Relaxed structures: V2W5N7

The amount of C in V2W5N7 was varied, by putting it in place of one N atom (site 7 of 7) in cells of 28 and 14 atoms. In each cell the atoms and the lattice relaxed.

C substituting for N (site 7 of 7) in V2W5N7 (Amm2), 7.14% C, relaxed in PBE:
28
Lattice="2.8552 0.0001 -2.818 2.8552 0.0001 2.818 -1.4282 -17.2148 0" pbc="T T T"
W 2.855 -14.697 -1.409
V 1.428 -12.26 -1.41
W 2.854 -9.891 -1.409
W 1.427 -7.353 -1.409
V 2.856 -4.927 -1.409
W 1.428 -2.53 -1.409
W 2.855 -0.003 -1.418
N -0.004 -16.374 0
N 2.859 -16.374 0
N 1.427 -13.867 0
N 4.283 -13.867 0
N 0 -11.487 0
N 2.855 -11.487 0
N 1.427 -9.029 0
N 4.282 -9.029 0
N 0 -6.523 0
N 2.855 -6.529 0
N 1.444 -4.15 0
N 4.266 -4.15 0
C 0 -1.662 0
N 2.855 -1.679 0
W 2.855 -14.697 1.409
V 1.428 -12.26 1.41
W 2.854 -9.891 1.409
W 1.427 -7.353 1.409
V 2.856 -4.927 1.409
W 1.428 -2.53 1.409
W 2.855 -0.003 1.418

C substituting for N (site 7 of 7) in V2W5N7 (Amm2), 14.3% C, relaxed in PBE:
14
Lattice="0 0 2.8096 2.8628 0 0 -1.4314 17.2456 0" pbc="T T T"
N 1.431 0.845 0
N 0 3.358 0
N 1.431 5.739 0
N 0 8.201 0
N 1.431 10.705 0
N 0 13.078 0
C 1.431 15.583 0
W 1.431 2.525 1.405
V 0 4.966 1.405
W 1.431 7.336 1.405
W 0 9.876 1.405
V 1.431 12.3 1.405
W 0 14.716 1.405
W 1.431 17.24 1.405
